V2Ru2O7 (Fd-3m)

The starting structure is that of Bi2Ru2O7 (Fd-3m), with Bi replaced by V.

Method
VASP relaxed the atoms and the lattice in PBE+U, with PBE PAW potentials (O, V_pv, Ru_pv), a 520 eV cutoff, Gaussian smearing of 0.05 eV, U = 3.25 eV on V d and 4×4×4 k-points along the computed cell's own vectors. r2SCAN was run once at that geometry, with no U, from the same starting spins. The spins are collinear and spin–orbit coupling is left out, so no moment has an orbital part. An atom's moment is the part within a sphere round it, so the atoms' moments needn't add up to the cell's. In a test, such moments on V to Ni lay typically 0.2 to 0.4 μB from measured ordered moments. In a test, a search of spin orders like the one below ended with antiparallel spins for three in four known antiferromagnets, and with parallel ones for seven in eight ferromagnets.

Computing times, on virtual CPUs of a shared server
Method | k-points | Work | Runs | Total CPU time
PBE+U (VASP) | 4×4×4 | 1 cell of 22 atoms, relaxed | 6 | 1.9 h
r2SCAN (VASP) | 4×4×4 | 1 cell of 22 atoms, fixed geometry | 1 | 47 min
A total includes any relaxation, mostly from another method's geometry, and further runs for band edges, spin states, other properties or references, whose cells and meshes can differ.

In a metal, r2SCAN tends to overstate moments. The PBE+U formation energy is against the pure elements, each relaxed by the same method but with no U on V. It includes the fitted corrections of Wang et al. (2021) that the Materials Project uses: −0.687 eV for each O and −1.700 eV for each V. In a test on known compounds, such values lay typically 0.05 eV per atom from measured enthalpies, and over 0.18 in one case of ten. It doesn't show whether the crystal is stable against other compounds.

Structure
The crystal is cubic (Fd-3m). Its 22-atom cell in fractional coordinates:
a, b, c = 6.897, 6.897, 6.897 Å; α, β, γ = 60°, 60°, 60°
O 0.75 0.75 0.75
O 0.5 0.5 0.5
O 0.0244 0.4756 0.0244
O 0.7744 0.2256 0.7744
O 0.0244 0.0244 0.4756
O 0.4756 0.0244 0.0244
O 0.0244 0.4756 0.4756
O 0.4756 0.4756 0.0244
O 0.4756 0.0244 0.4756
O 0.2256 0.7744 0.7744
O 0.7744 0.2256 0.2256
O 0.2256 0.7744 0.2256
O 0.7744 0.7744 0.2256
O 0.2256 0.2256 0.7744
V 0.625 0.625 0.125
V 0.625 0.125 0.625
V 0.125 0.625 0.625
V 0.625 0.625 0.625
Ru 0.125 0.125 0.625
Ru 0.125 0.625 0.125
Ru 0.625 0.125 0.125
Ru 0.125 0.125 0.125

Spin moments in μB, in the same order of atoms:
PBE+U: −0.02 −0.02 0.07 0.07 0.07 0.07 0.07 0.07 0.07 0.07 0.07 0.07 0.07 0.07 2.02 2.02 2.02 2.02 1.53 1.53 1.53 1.53
r2SCAN: −0.01 −0.01 0.06 0.06 0.06 0.06 0.06 0.06 0.06 0.06 0.06 0.06 0.06 0.06 1.97 1.97 1.97 1.97 1.63 1.63 1.63 1.63

Results
Property | Method and value
Net spin moment of the 22-atom cell | PBE+U gives 16.00 μB, r2SCAN gives 15.96 μB
Formation energy | PBE+U gives −1.817 eV/atom
Volume | PBE+U gives 10.55 Å³ per atom

In PBE+U the state given has parallel spins, and no gap or one of under 0.1 eV. Its spins started with sizes of 3 μB on V and 2 μB on Ru. The crystal was first relaxed from a start with parallel spins, and two other patterns of signs were then tried at that geometry. The first state is the one given. The nearest other had antiparallel spins that don't cancel, with a net moment of 12.01 μB for this cell, and lay 5 meV per atom of Ru or V above it. So small a difference leaves the true order open. The relaxation kept the symmetry of the atoms and their starting spins. Any distortions of under 0.02 Å were then averaged out.